Computed properties of Pd3CuSn2 (Immm)

This crystal was built from Ag3CuSn2 (Immm; itself made from CuAuSn by substitution) by replacing Ag by Pd.

Method
We optimised the atoms and lattice with plane-wave r2SCAN in VASP, keeping the symmetry. For comparison we relaxed it with PBEsol (VASP) and the machine-learned potential PET-OMAD-S.

Computing times, on virtual CPUs of a shared server
Method | k-points | One run
r2SCAN (VASP) | 9×9×9 | 3.6 min on 6 CPUs
PBEsol (VASP) | 9×9×9 | 2.1 min on 2 CPUs
PET-OMAD-S | n/a | under 1 s on 1 CPU
One run is the wall time to compute the 6-atom cell from scratch, at fixed geometry with those k-points, plus any analysis of its bands, orbitals and charges, which differs between methods.

A machine-learned potential finds that this structure, once disturbed, distorts and gains at least 21 meV per atom. The density of states is a broadened average over interpolated bands, and can be 20% or more from the value at the Fermi level itself.

Structure
The crystal is orthorhombic, Immm (No. 71), with a = 3.558 Å, b = 4.219 Å, c = 13.639 Å. Its sites are Cu 2b (1/2, 0, 0); Pd 2d (0, 1/2, 0), 4i (0, 0, 0.1416); Sn 4i (0, 0, 0.3411).

Properties
Formation energy (eV/atom): r2SCAN gives −0.351, PBEsol gives −0.401, PET-OMAD-S gives −0.408
Volume per atom (Å³): r2SCAN gives 17.06, PBEsol gives 16.67, PET-OMAD-S gives 16.59
Density of states at E_F (states/eV per atom): r2SCAN gives 0.38, PBEsol gives 0.39
Highest phonon at Γ (cm⁻¹): PET-OMAD-S gives 196

It has no band gap in r2SCAN.

Stability
At 0 K, local-orbital PBE in the program CP2K finds no imaginary vibration at the zone centre, though PET-OMAD-S finds it unstable against strain.